Relaxed structures from a DFT study of interstitial W in AlN (P63mc); neutral

They can include metastable forms, forms that only their symmetry keeps from distorting, and reference structures, such as a clean host or a free molecule. Many lattices were held, and may come from another functional.

A supercell with the defect (36 Al, 36 N and 1 W atoms), relaxed in r2SCAN:
73
Lattice="9.3154 0 0 4.6577 8.0673 0 0 0 9.952" pbc="T T T"
Al 6.206 1.793 0.012
Al 4.659 4.487 0.047
Al 7.754 4.488 0.047
Al 6.206 7.168 0.047
Al 9.313 7.175 0.012
Al 12.414 7.175 0.012
W 10.864 2.692 0.907
N 3.264 1.7 1.835
N 9.147 1.702 1.835
N 10.865 4.674 1.835
N 6.206 1.786 1.905
N 4.654 4.485 1.932
N 7.759 4.485 1.932
N 6.206 7.173 1.932
N 9.32 7.178 1.905
N 12.408 7.179 1.905
Al 1.548 0.913 2.54
Al 4.69 0.878 2.515
Al 7.722 0.879 2.515
Al 3.089 3.581 2.54
Al 6.206 3.582 2.499
Al 9.323 3.581 2.54
Al 4.648 6.28 2.499
Al 7.764 6.281 2.499
Al 10.864 6.319 2.515
N 1.548 0.896 4.424
N 4.659 0.896 4.412
N 7.753 0.896 4.412
N 3.104 3.59 4.424
N 6.206 3.593 4.397
N 9.309 3.59 4.424
N 4.658 6.275 4.397
N 7.755 6.275 4.397
N 10.864 6.284 4.412
Al 3.102 1.795 4.989
Al 6.206 1.808 4.967
Al 9.31 1.795 4.989
Al 4.66 4.488 4.991
Al 7.752 4.489 4.991
Al 10.864 4.486 4.989
Al 6.206 7.166 4.991
Al 9.301 7.168 4.967
Al 12.427 7.168 4.967
N 6.206 1.816 6.844
N 9.294 7.164 6.844
N 12.434 7.164 6.844
N 3.104 1.794 6.898
N 9.309 1.794 6.898
N 4.655 4.486 6.895
N 7.757 4.486 6.895
N 10.864 4.488 6.899
N 6.206 7.172 6.895
Al 4.682 0.883 7.392
Al 7.73 0.883 7.392
Al 10.864 6.31 7.392
Al 1.548 0.895 7.479
Al 3.105 3.591 7.479
Al 6.206 3.59 7.481
Al 9.307 3.591 7.479
Al 4.655 6.277 7.481
Al 7.757 6.277 7.481
N 4.765 0.835 9.26
N 7.647 0.835 9.26
N 10.863 6.406 9.26
N 1.548 0.885 9.389
N 3.114 3.595 9.389
N 6.207 3.586 9.383
N 9.299 3.596 9.389
N 4.651 6.278 9.383
N 7.761 6.279 9.383
Al 3.32 1.669 9.845
Al 9.092 1.67 9.845
Al 10.864 4.737 9.846

A supercell with the defect (96 Al, 96 N and 1 W atoms), relaxed in r2SCAN:
193
Lattice="12.4205 0 0 6.2102 10.7565 0 0 0 14.928" pbc="T T T"
Al 6.253 1.788 0.013
Al 9.273 1.788 0.013
Al 4.667 4.487 0.046
Al 7.763 4.483 0.02
Al 10.858 4.487 0.045
Al 6.211 7.17 0.02
Al 9.314 7.17 0.02
Al 12.403 7.21 0.014
Al 15.543 7.21 0.013
Al 7.762 9.849 0.045
Al 10.893 9.825 0.014
Al 17.053 9.825 0.013
Al 13.973 9.86 0.002
W 1.553 2.689 0.899
N 3.283 1.688 1.832
N 12.243 1.69 1.833
N 13.972 4.689 1.832
N 6.241 1.785 1.908
N 9.284 1.785 1.907
N 4.66 4.483 1.935
N 7.763 4.48 1.916
N 10.865 4.483 1.935
N 6.209 7.171 1.916
N 9.317 7.172 1.916
N 12.412 7.202 1.909
N 15.534 7.202 1.908
N 10.891 9.837 1.909
N 17.056 9.837 1.908
N 7.762 9.856 1.935
N 13.973 9.86 1.908
Al 1.553 0.913 2.539
Al 4.717 0.862 2.516
Al 7.763 0.89 2.511
Al 10.81 0.863 2.516
Al 3.091 3.577 2.539
Al 6.209 3.577 2.505
Al 9.317 3.577 2.505
Al 12.435 3.578 2.539
Al 4.65 6.278 2.505
Al 7.763 6.275 2.502
Al 10.876 6.278 2.505
Al 13.973 6.343 2.516
Al 6.204 8.969 2.505
Al 9.322 8.969 2.505
Al 12.427 8.967 2.512
Al 15.52 8.967 2.512
N 1.553 0.894 4.419
N 4.673 0.888 4.416
N 7.763 0.894 4.41
N 10.854 0.889 4.415
N 3.108 3.587 4.419
N 6.213 3.582 4.406
N 9.314 3.582 4.405
N 12.419 3.588 4.419
N 4.656 6.279 4.405
N 7.763 6.275 4.4
N 10.871 6.278 4.405
N 13.974 6.292 4.416
N 6.207 8.965 4.405
N 9.32 8.965 4.406
N 12.423 8.965 4.409
N 15.524 8.966 4.41
Al 3.111 1.789 4.99
Al 6.214 1.793 4.999
Al 9.312 1.793 4.999
Al 12.414 1.789 4.99
Al 4.663 4.485 4.99
Al 7.763 4.482 4.986
Al 10.863 4.485 4.99
Al 13.973 4.489 4.99
Al 6.21 7.171 4.987
Al 9.315 7.171 4.987
Al 12.419 7.174 4.999
Al 15.528 7.174 4.999
Al 7.763 9.855 4.99
Al 10.87 9.857 4.999
Al 13.973 9.86 4.994
Al 17.077 9.857 4.999
N 3.105 1.792 6.892
N 6.21 1.794 6.895
N 9.315 1.794 6.895
N 12.419 1.792 6.892
N 4.657 4.481 6.889
N 7.762 4.483 6.885
N 10.867 4.482 6.889
N 13.973 4.482 6.892
N 6.211 7.17 6.885
N 9.313 7.17 6.885
N 12.418 7.169 6.895
N 15.527 7.169 6.895
N 7.762 9.86 6.889
N 10.865 9.859 6.895
N 13.972 9.86 6.886
N 17.08 9.859 6.895
Al 1.553 0.896 7.477
Al 4.657 0.897 7.477
Al 7.763 0.895 7.47
Al 10.869 0.897 7.477
Al 3.106 3.586 7.477
Al 6.211 3.59 7.473
Al 9.314 3.59 7.473
Al 12.42 3.586 7.477
Al 4.662 6.273 7.473
Al 7.763 6.275 7.475
Al 10.863 6.273 7.474
Al 13.973 6.273 7.477
Al 6.214 8.96 7.473
Al 9.312 8.96 7.474
Al 12.421 8.964 7.47
Al 15.525 8.964 7.47
N 1.553 0.897 9.382
N 4.657 0.898 9.379
N 7.763 0.895 9.36
N 10.87 0.898 9.378
N 3.105 3.586 9.382
N 6.211 3.593 9.37
N 9.315 3.593 9.369
N 12.422 3.586 9.382
N 4.664 6.272 9.37
N 7.763 6.275 9.374
N 10.862 6.272 9.37
N 13.973 6.274 9.379
N 6.216 8.96 9.369
N 9.31 8.96 9.37
N 12.423 8.965 9.36
N 15.524 8.965 9.36
Al 6.218 1.8 9.941
Al 9.307 1.799 9.941
Al 12.411 7.174 9.941
Al 15.535 7.174 9.941
Al 10.866 9.85 9.941
Al 17.08 9.85 9.941
Al 13.973 9.86 9.949
Al 3.104 1.793 9.967
Al 12.421 1.793 9.967
Al 4.659 4.483 9.965
Al 7.763 4.485 9.964
Al 10.866 4.483 9.965
Al 13.973 4.481 9.967
Al 6.213 7.169 9.964
Al 9.313 7.169 9.964
Al 7.763 9.858 9.965
N 6.225 1.803 11.829
N 9.299 1.804 11.829
N 12.402 7.179 11.829
N 15.543 7.178 11.829
N 10.865 9.84 11.829
N 17.079 9.84 11.829
N 13.972 9.86 11.845
N 3.112 1.788 11.88
N 12.412 1.788 11.879
N 4.656 4.481 11.867
N 7.762 4.484 11.863
N 10.868 4.481 11.867
N 13.972 4.49 11.88
N 6.212 7.169 11.863
N 9.312 7.169 11.864
N 7.762 9.86 11.867
Al 4.699 0.872 12.375
Al 7.763 0.897 12.434
Al 10.826 0.872 12.374
Al 13.973 6.322 12.375
Al 12.42 8.964 12.434
Al 15.526 8.964 12.434
Al 1.552 0.891 12.461
Al 3.109 3.588 12.461
Al 6.212 3.585 12.452
Al 9.313 3.585 12.451
Al 12.416 3.588 12.461
Al 4.659 6.276 12.452
Al 7.763 6.274 12.456
Al 10.867 6.276 12.451
Al 6.209 8.962 12.451
Al 9.316 8.962 12.452
N 4.802 0.812 14.247
N 10.724 0.813 14.247
N 13.973 6.442 14.247
N 7.763 0.889 14.328
N 12.427 8.968 14.328
N 15.519 8.968 14.328
N 1.553 0.88 14.369
N 3.119 3.594 14.37
N 6.213 3.582 14.354
N 9.313 3.582 14.353
N 12.407 3.594 14.37
N 4.656 6.279 14.354
N 7.763 6.275 14.355
N 10.87 6.279 14.354
N 6.206 8.964 14.353
N 9.32 8.964 14.354
Al 3.343 1.654 14.829
Al 12.182 1.655 14.828
Al 13.972 4.757 14.829

A supercell with the defect (36 Al, 36 N and 1 W atoms), relaxed in HSE06 with r2SCAN's correction to the forces for the k-mesh:
73
Lattice="9.3133 0 0 4.6567 8.0656 0 0 0 9.9491" pbc="T T T"
Al 6.209 1.79 0.018
Al 9.315 7.171 0.018
Al 12.416 7.171 0.018
Al 4.661 4.483 0.053
Al 7.758 4.483 0.053
Al 6.209 7.165 0.053
W 1.553 2.689 0.904
N 3.26 1.697 1.843
N 9.152 1.7 1.843
N 10.864 4.662 1.843
N 6.206 1.781 1.91
N 4.655 4.479 1.938
N 7.758 4.48 1.937
N 6.206 7.166 1.937
N 9.319 7.172 1.911
N 12.407 7.172 1.91
Al 1.552 0.908 2.541
Al 4.69 0.876 2.519
Al 7.727 0.877 2.519
Al 3.093 3.578 2.541
Al 6.209 3.578 2.504
Al 9.324 3.579 2.541
Al 4.651 6.276 2.505
Al 7.766 6.276 2.505
Al 10.866 6.312 2.519
N 1.554 0.896 4.425
N 4.664 0.896 4.416
N 7.759 0.896 4.416
N 3.109 3.588 4.425
N 6.211 3.592 4.402
N 9.314 3.588 4.425
N 4.663 6.273 4.402
N 7.759 6.273 4.402
N 10.868 6.281 4.416
Al 3.105 1.792 4.992
Al 6.209 1.804 4.971
Al 9.313 1.792 4.992
Al 4.662 4.484 4.995
Al 7.756 4.484 4.995
Al 10.866 4.482 4.992
Al 6.209 7.163 4.995
Al 9.303 7.164 4.971
Al 12.428 7.164 4.971
N 6.206 1.81 6.848
N 9.294 7.157 6.848
N 12.433 7.157 6.848
N 3.104 1.789 6.903
N 9.309 1.789 6.903
N 4.654 4.479 6.9
N 7.758 4.479 6.9
N 10.863 4.481 6.903
N 6.206 7.167 6.9
Al 4.685 0.88 7.395
Al 7.733 0.88 7.395
Al 10.865 6.306 7.395
Al 1.552 0.893 7.486
Al 3.107 3.586 7.486
Al 6.209 3.586 7.485
Al 9.31 3.586 7.486
Al 4.658 6.272 7.484
Al 7.76 6.272 7.485
N 4.771 0.834 9.264
N 7.653 0.834 9.264
N 10.868 6.404 9.264
N 1.554 0.887 9.399
N 3.116 3.592 9.399
N 6.212 3.584 9.386
N 9.307 3.592 9.399
N 4.656 6.276 9.386
N 7.766 6.277 9.386
Al 3.325 1.664 9.854
Al 9.092 1.665 9.854
Al 10.866 4.736 9.854

A supercell with the defect (36 Al, 36 N and 1 W atoms), relaxed in PBEsol with r2SCAN's correction to the forces for the k-mesh:
73
Lattice="9.3391 0 0 4.6695 8.0879 0 0 0 9.9644" pbc="T T T"
Al 6.227 1.797 0.019
Al 9.34 7.19 0.02
Al 12.451 7.189 0.019
Al 4.672 4.494 0.055
Al 7.78 4.495 0.055
Al 6.226 7.186 0.055
W 1.557 2.696 0.901
N 3.261 1.704 1.835
N 9.184 1.71 1.837
N 10.893 4.667 1.835
N 6.223 1.786 1.916
N 4.668 4.491 1.944
N 7.779 4.492 1.944
N 6.223 7.185 1.944
N 9.345 7.191 1.918
N 12.442 7.192 1.916
Al 1.556 0.907 2.548
Al 4.699 0.881 2.521
Al 7.753 0.882 2.52
Al 3.104 3.589 2.548
Al 6.226 3.588 2.509
Al 9.347 3.59 2.548
Al 4.664 6.293 2.509
Al 7.788 6.294 2.509
Al 10.896 6.325 2.521
N 1.559 0.898 4.436
N 4.676 0.899 4.423
N 7.782 0.899 4.423
N 3.118 3.598 4.436
N 6.229 3.604 4.41
N 9.34 3.599 4.436
N 4.678 6.289 4.41
N 7.78 6.29 4.411
N 10.899 6.297 4.423
Al 3.114 1.797 5.002
Al 6.226 1.811 4.974
Al 9.339 1.798 5.001
Al 4.676 4.497 5.005
Al 7.777 4.497 5.005
Al 10.896 4.494 5.002
Al 6.226 7.183 5.005
Al 9.328 7.183 4.974
Al 12.464 7.183 4.974
N 3.112 1.794 6.918
N 6.223 1.818 6.854
N 9.334 1.794 6.918
N 4.667 4.491 6.914
N 7.78 4.491 6.915
N 10.893 4.493 6.918
N 6.223 7.187 6.915
N 9.317 7.175 6.854
N 12.469 7.176 6.855
Al 4.7 0.881 7.399
Al 7.752 0.881 7.4
Al 10.895 6.326 7.399
Al 1.556 0.895 7.501
Al 3.116 3.596 7.501
Al 6.226 3.595 7.498
Al 9.336 3.596 7.501
Al 4.67 6.29 7.498
Al 7.781 6.29 7.498
N 4.793 0.831 9.27
N 7.665 0.831 9.27
N 10.897 6.433 9.27
N 1.559 0.897 9.422
N 3.119 3.598 9.422
N 6.229 3.595 9.403
N 9.339 3.6 9.422
N 4.67 6.293 9.403
N 7.785 6.293 9.403
Al 3.342 1.664 9.858
Al 9.11 1.666 9.858
Al 10.896 4.758 9.858
